TbLa2Mn3Ge7 (Amm2)

The starting structure is that of La3Ni3Si7 (Amm2), with the La on one of its sites replaced by Tb, Ni replaced by Mn, and Si replaced by Ge.

VASP relaxed the atoms and the lattice in PBE, with PBE PAW potentials (Mn_pv, Ge_d, La, Tb_3), a 520 eV cutoff, Gaussian smearing of 0.1 eV and 6×6×1 k-points along the computed cell's own vectors. The spins are collinear and spin–orbit coupling is left out, so no moment has an orbital part. An atom's moment is the part within a sphere round it, so the atoms' moments needn't add up to the cell's. In a test, such moments on V to Ni lay typically 0.2 to 0.4 μB from measured ordered moments. In a test, a search of spin orders like the one below ended with antiparallel spins for three in four known antiferromagnets, and with parallel ones for seven in eight ferromagnets.

Computing times, on virtual CPUs of a shared server
Method | k-points | Work | Runs | Total CPU time
PBE (VASP) | 6×6×1 | 1 cell of 26 atoms, relaxed | 14 | 36 h
A total includes any relaxation, mostly from another method's geometry, and further runs for band edges, spin states, other properties or references, whose cells and meshes can differ.

The 4f electrons of Tb are frozen in the core, as in Tb³⁺, so no computed moment includes theirs. By Hund's rules the free ion has 9 μB, from spin and orbit together, and a crystal's field can lower that. The PBE formation energy is against the pure elements, each relaxed by the same method, and has no fitted corrections. In a test on known compounds, such values lay typically 0.05 eV per atom from measured enthalpies, and over 0.18 in one case of ten. It doesn't show whether the crystal is stable against other compounds.

The crystal is orthorhombic (Amm2). Its 26-atom cell in POSCAR format:
TbLa2Mn3Ge7
1.0
0 -4.4619 0
4.4733 0 0
0 0 26.0804
Mn Ge La Tb
6 14 4 2
Direct
0 0 0.1255
0.5 0 0.3711
0.5 0.5 0.0568
0.5 0 0.6255
0 0 0.8711
0 0.5 0.5568
0 0 0.4051
0.5 0 0.0894
0 0 0.2187
0.5 0 0.2788
0 0.5 0.0885
0.5 0.5 0.4059
0 0.5 0.4693
0.5 0 0.9051
0 0 0.5894
0.5 0 0.7187
0 0 0.7788
0.5 0.5 0.5885
0 0.5 0.9059
0.5 0.5 0.9693
0 0.5 0.3134
0.5 0.5 0.1822
0.5 0.5 0.8134
0 0.5 0.6822
0.5 0 0.4952
0 0 0.9952

Spin moments in μB, without the 4f electrons of Tb, in the same order of atoms:
PBE: 2.62 −1.65 2.07 −2.62 1.65 −2.07 0.06 −0.04 −0.04 0.05 −0.05 0.06 0.08 −0.06 0.04 0.04 −0.05 0.05 −0.06 −0.08 0.06 0.01 −0.06 −0.01 0.08 −0.08

Net spin moment of the 26-atom cell, without the 4f electrons of Tb: PBE gives 0.00 μB
Formation energy: PBE gives −0.443 eV/atom
Volume: PBE gives 20.02 Å³ per atom

In PBE the state given has antiparallel spins that cancel, and no gap or one of under 0.1 eV. Its spins started with sizes of 4 μB on Mn. The cell was doubled to hold this order. The crystal was first relaxed from a start with parallel spins, and two other patterns of signs were then tried at that geometry. The lower lay 15 meV per atom of Mn below the first state, so it was relaxed in its turn and is the one given. The first had parallel spins, with a net moment of 11.58 μB for this cell. An order that wasn't tried may lie lower. The relaxation kept the symmetry of the atoms and their starting spins. Any distortions of under 0.02 Å were then averaged out.